Crystal record: Cd3Zn5S8 (P3m1)

The starting structure is that of ZnS (P6_3mc), with 3/8 of the Zn replaced by Cd in one ordered arrangement.

The geometry is from PBEsol (VASP, 450 eV cutoff) under symmetry constraints. Single-point runs followed with the hybrid HSE06@PBE (GPAW). Values from the machine-learned potential PET-MAD-S 1.6 follow a separate relaxation.

Computing times, on virtual CPUs of a shared server
Method | k-points | One run
PBEsol (VASP) | 8×8×1 | not given
r2SCAN (VASP) | 8×8×1 | not given
HSE06@PBE (GPAW) | 5×5×1 | 4.7 min on 6 CPUs
PET-MAD-S 1.6 | n/a | under 1 s on 1 CPU
One run is the wall time to compute the 16-atom cell from scratch, at fixed geometry with those k-points, plus any analysis of its bands, orbitals and charges, which differs between methods.

The formation energy's elemental references include the S8 molecule.

Property | Method and value
Band gap (eV) | PBEsol gives 1.23, HSE06@PBE gives 2.32
Formation energy (eV/atom) | PBEsol gives −0.712, PET-MAD-S 1.6 gives −0.921
Volume per atom (Å³) | PBEsol gives 21.22, PET-MAD-S 1.6 gives 21.64
Bulk modulus (GPa) | PET-MAD-S 1.6 gives 67
Harmonic-mean electron mass (m_e) | PBEsol gives 0.152
Harmonic-mean hole mass (m_e) | PBEsol gives 0.53

In PBEsol the gap is direct; the valence edge is mainly S p; the conduction edge is mainly S s and Zn s.

At 0 K, PET-MAD-S 1.6 finds no imaginary vibration in a supercell of 64 atoms.

The crystal is trigonal (P3m1). Its primitive cell in fractional coordinates:
a, b, c = 3.896, 3.896, 25.83 Å; α, β, γ = 90°, 90°, 120°
S 0.6667 0.3333 0.4111
S 0 0 0.0186
S 0.3333 0.6667 0.783
S 0 0 0.6648
S 0.3333 0.6667 0.1559
S 0.3333 0.6667 0.5477
S 0 0 0.2734
S 0.6667 0.3333 0.9007
Zn 0.3333 0.6667 0.2455
Zn 0.3333 0.6667 0.8728
Zn 0.6667 0.3333 0.9905
Zn 0 0 0.7547
Zn 0.3333 0.6667 0.6371
Cd 0 0 0.1157
Cd 0.6667 0.3333 0.5077
Cd 0 0 0.3706